Relaxed structures: LaAuGe

Biaxial strain was applied to LaAuGe in the (0001) plane. Positive strain is tensile. The atoms and the rest of the lattice relaxed, so that the only stress is the imposed one.

LaAuGe (P63mc), relaxed in LDA (VASP):
{"group": "P6_3mc", "cell": {"a": 4.456, "c": 7.849}, "sites": [["Au", "2b", "1/3", "2/3", 0.2402], ["Ge", "2b", "1/3", "2/3", 0.7891], ["La", "2a", 0, 0, 0.0077]]}

LaAuGe (P63mc), relaxed in r2SCAN+SOC (our DFT code):
{"group": "P6_3mc", "cell": {"a": 4.469, "c": 8.261}, "sites": [["Au", "2b", "1/3", "2/3", 0.2478], ["Ge", "2b", "1/3", "2/3", 0.7798], ["La", "2a", 0, 0, 0.0095]]}

LaAuGe (P63mc), relaxed in PBE (SIESTA):
{"group": "P6_3mc", "cell": {"a": 4.574, "c": 8.038}, "sites": [["Au", "2b", "1/3", "2/3", 0.2397], ["Ge", "2b", "1/3", "2/3", 0.7902], ["La", "2a", 0, 0, 0.0072]]}

LaAuGe (P63mc), -1.5% biaxial strain in the (0001) plane, relaxed in r2SCAN (our DFT code):
{"group": "P6_3mc", "cell": {"a": 4.423, "c": 8.392}, "sites": [["Au", "2b", "1/3", "2/3", 0.2496], ["Ge", "2b", "1/3", "2/3", 0.7773], ["La", "2a", 0, 0, 0.0101]]}

LaAuGe (P63mc), -1.5% biaxial strain in the (0001) plane, relaxed in PBEsol (our DFT code):
{"group": "P6_3mc", "cell": {"a": 4.411, "c": 8.128}, "sites": [["Au", "2b", "1/3", "2/3", 0.2444], ["Ge", "2b", "1/3", "2/3", 0.784], ["La", "2a", 0, 0, 0.0087]]}

LaAuGe (P63mc), -1.5% biaxial strain in the (0001) plane, relaxed in LDA (VASP):
{"group": "P6_3mc", "cell": {"a": 4.388, "c": 8.034}, "sites": [["Au", "2b", "1/3", "2/3", 0.2424], ["Ge", "2b", "1/3", "2/3", 0.7862], ["La", "2a", 0, 0, 0.0084]]}

LaAuGe (P63mc), -1.5% biaxial strain in the (0001) plane, relaxed in r2SCAN+SOC (our DFT code):
{"group": "P6_3mc", "cell": {"a": 4.403, "c": 8.43}, "sites": [["Au", "2b", "1/3", "2/3", 0.2495], ["Ge", "2b", "1/3", "2/3", 0.777], ["La", "2a", 0, 0, 0.0106]]}

LaAuGe (P63mc), -1.5% biaxial strain in the (0001) plane, relaxed in PBE (SIESTA):
{"group": "P6_3mc", "cell": {"a": 4.505, "c": 8.199}, "sites": [["Au", "2b", "1/3", "2/3", 0.2424], ["Ge", "2b", "1/3", "2/3", 0.7868], ["La", "2a", 0, 0, 0.0079]]}

LaAuGe (P63mc), -0.75% biaxial strain in the (0001) plane, relaxed in r2SCAN (our DFT code):
{"group": "P6_3mc", "cell": {"a": 4.457, "c": 8.307}, "sites": [["Au", "2b", "1/3", "2/3", 0.2486], ["Ge", "2b", "1/3", "2/3", 0.779], ["La", "2a", 0, 0, 0.0094]]}

LaAuGe (P63mc), -0.75% biaxial strain in the (0001) plane, relaxed in PBEsol (our DFT code):
{"group": "P6_3mc", "cell": {"a": 4.445, "c": 8.019}, "sites": [["Au", "2b", "1/3", "2/3", 0.2431], ["Ge", "2b", "1/3", "2/3", 0.786], ["La", "2a", 0, 0, 0.008]]}

LaAuGe (P63mc), -0.75% biaxial strain in the (0001) plane, relaxed in LDA (VASP):
{"group": "P6_3mc", "cell": {"a": 4.422, "c": 7.938}, "sites": [["Au", "2b", "1/3", "2/3", 0.2413], ["Ge", "2b", "1/3", "2/3", 0.7879], ["La", "2a", 0, 0, 0.0078]]}

LaAuGe (P63mc), -0.75% biaxial strain in the (0001) plane, relaxed in r2SCAN+SOC (our DFT code):
{"group": "P6_3mc", "cell": {"a": 4.436, "c": 8.349}, "sites": [["Au", "2b", "1/3", "2/3", 0.2488], ["Ge", "2b", "1/3", "2/3", 0.7782], ["La", "2a", 0, 0, 0.01]]}

LaAuGe (P63mc), -0.75% biaxial strain in the (0001) plane, relaxed in PBE (SIESTA):
{"group": "P6_3mc", "cell": {"a": 4.54, "c": 8.113}, "sites": [["Au", "2b", "1/3", "2/3", 0.2409], ["Ge", "2b", "1/3", "2/3", 0.7887], ["La", "2a", 0, 0, 0.0074]]}

LaAuGe (P63mc), +0.75% biaxial strain in the (0001) plane, relaxed in r2SCAN (our DFT code):
{"group": "P6_3mc", "cell": {"a": 4.524, "c": 8.142}, "sites": [["Au", "2b", "1/3", "2/3", 0.2466], ["Ge", "2b", "1/3", "2/3", 0.7824], ["La", "2a", 0, 0, 0.0081]]}

LaAuGe (P63mc), +0.75% biaxial strain in the (0001) plane, relaxed in PBEsol (our DFT code):
{"group": "P6_3mc", "cell": {"a": 4.512, "c": 7.854}, "sites": [["Au", "2b", "1/3", "2/3", 0.2407], ["Ge", "2b", "1/3", "2/3", 0.7891], ["La", "2a", 0, 0, 0.0073]]}

LaAuGe (P63mc), +0.75% biaxial strain in the (0001) plane, relaxed in LDA (VASP):
{"group": "P6_3mc", "cell": {"a": 4.488, "c": 7.759}, "sites": [["Au", "2b", "1/3", "2/3", 0.2389], ["Ge", "2b", "1/3", "2/3", 0.7905], ["La", "2a", 0, 0, 0.0076]]}

LaAuGe (P63mc), +0.75% biaxial strain in the (0001) plane, relaxed in r2SCAN+SOC (our DFT code):
{"group": "P6_3mc", "cell": {"a": 4.503, "c": 8.182}, "sites": [["Au", "2b", "1/3", "2/3", 0.2467], ["Ge", "2b", "1/3", "2/3", 0.7815], ["La", "2a", 0, 0, 0.0088]]}

LaAuGe (P63mc), +0.75% biaxial strain in the (0001) plane, relaxed in PBE (SIESTA):
{"group": "P6_3mc", "cell": {"a": 4.608, "c": 7.969}, "sites": [["Au", "2b", "1/3", "2/3", 0.2384], ["Ge", "2b", "1/3", "2/3", 0.7916], ["La", "2a", 0, 0, 0.0071]]}

LaAuGe (P63mc), +1.5% biaxial strain in the (0001) plane, relaxed in r2SCAN (our DFT code):
{"group": "P6_3mc", "cell": {"a": 4.558, "c": 8.072}, "sites": [["Au", "2b", "1/3", "2/3", 0.2456], ["Ge", "2b", "1/3", "2/3", 0.7838], ["La", "2a", 0, 0, 0.0076]]}

LaAuGe (P63mc), +1.5% biaxial strain in the (0001) plane, relaxed in PBEsol (our DFT code):
{"group": "P6_3mc", "cell": {"a": 4.545, "c": 7.779}, "sites": [["Au", "2b", "1/3", "2/3", 0.2391], ["Ge", "2b", "1/3", "2/3", 0.7909], ["La", "2a", 0, 0, 0.007]]}

LaAuGe (P63mc), +1.5% biaxial strain in the (0001) plane, relaxed in LDA (VASP):
{"group": "P6_3mc", "cell": {"a": 4.522, "c": 7.685}, "sites": [["Au", "2b", "1/3", "2/3", 0.2377], ["Ge", "2b", "1/3", "2/3", 0.7921], ["La", "2a", 0, 0, 0.0073]]}

LaAuGe (P63mc), +1.5% biaxial strain in the (0001) plane, relaxed in r2SCAN+SOC (our DFT code):
{"group": "P6_3mc", "cell": {"a": 4.537, "c": 8.11}, "sites": [["Au", "2b", "1/3", "2/3", 0.2456], ["Ge", "2b", "1/3", "2/3", 0.7832], ["La", "2a", 0, 0, 0.0083]]}

LaAuGe (P63mc), +1.5% biaxial strain in the (0001) plane, relaxed in PBE (SIESTA):
{"group": "P6_3mc", "cell": {"a": 4.643, "c": 7.903}, "sites": [["Au", "2b", "1/3", "2/3", 0.2368], ["Ge", "2b", "1/3", "2/3", 0.7933], ["La", "2a", 0, 0, 0.007]]}

LaAuGe (P63mc), +1.5% biaxial strain in the (0001) plane, other dimensions held, relaxed in r2SCAN (our DFT code):
{"group": "P6_3mc", "cell": {"a": 4.558, "c": 8.215}, "sites": [["Au", "2b", "1/3", "2/3", 0.2471], ["Ge", "2b", "1/3", "2/3", 0.7821], ["La", "2a", 0, 0, 0.0079]]}

LaAuGe (P63mc), +1.5% biaxial strain in the (0001) plane, other dimensions held, relaxed in PBEsol (our DFT code):
{"group": "P6_3mc", "cell": {"a": 4.545, "c": 7.935}, "sites": [["Au", "2b", "1/3", "2/3", 0.2412], ["Ge", "2b", "1/3", "2/3", 0.7888], ["La", "2a", 0, 0, 0.007]]}

LaAuGe (P63mc), +1.5% biaxial strain in the (0001) plane, other dimensions held, relaxed in LDA (VASP):
{"group": "P6_3mc", "cell": {"a": 4.522, "c": 7.855}, "sites": [["Au", "2b", "1/3", "2/3", 0.2397], ["Ge", "2b", "1/3", "2/3", 0.7901], ["La", "2a", 0, 0, 0.0073]]}

LaAuGe (P63mc), +1.5% biaxial strain in the (0001) plane, other dimensions held, relaxed in r2SCAN+SOC (our DFT code):
{"group": "P6_3mc", "cell": {"a": 4.537, "c": 8.259}, "sites": [["Au", "2b", "1/3", "2/3", 0.2474], ["Ge", "2b", "1/3", "2/3", 0.7809], ["La", "2a", 0, 0, 0.0088]]}

LaAuGe (P63mc), +1.5% biaxial strain in the (0001) plane, other dimensions held, relaxed in PBE (SIESTA):
{"group": "P6_3mc", "cell": {"a": 4.643, "c": 8.041}, "sites": [["Au", "2b", "1/3", "2/3", 0.2389], ["Ge", "2b", "1/3", "2/3", 0.7912], ["La", "2a", 0, 0, 0.0069]]}
